Relaxed structures: HgZnSeTe

Superlattices of HgZnSeTe and HgMgSeTe were built with (001) interfaces. Each has n planes of Zn and then n of Mg, and n was varied. Indices refer to the conventional cell of the ordered crystal (Pmm2). On the tetragonal axes of the simpler crystal in which Se and Te aren't told apart, (001) is of the type {001}. Each stands free: its atoms and lattice relaxed, so the two kinds of layer share one in-plane lattice. The two pure crystals are given unstrained, in the same structure.

Hg2MgZnSe2Te2 (Pmm2), 2 + 2 superlattice, relaxed in PBE (VASP):
{"group": "Pmm2", "cell": {"a": 4.434, "b": 4.463, "c": 25.07}, "sites": [["Hg", "1a", 0, 0, 0.246], ["Hg", "1a", 0, 0, 0.5018], ["Hg", "1a", 0, 0, 0.7461], ["Hg", "1a", 0, 0, 0.9903], ["Mg", "1d", 0.5, 0.5, 0.1277], ["Mg", "1d", 0.5, 0.5, 0.3834], ["Se", "1b", 0, 0.5, 0.1827], ["Se", "1b", 0, 0.5, 0.4384], ["Se", "1b", 0, 0.5, 0.6826], ["Se", "1b", 0, 0.5, 0.9269], ["Te", "1c", 0.5, 0, 0.0608], ["Te", "1c", 0.5, 0, 0.3165], ["Te", "1c", 0.5, 0, 0.5724], ["Te", "1c", 0.5, 0, 0.8168], ["Zn", "1d", 0.5, 0.5, 0.6316], ["Zn", "1d", 0.5, 0.5, 0.8761]]}
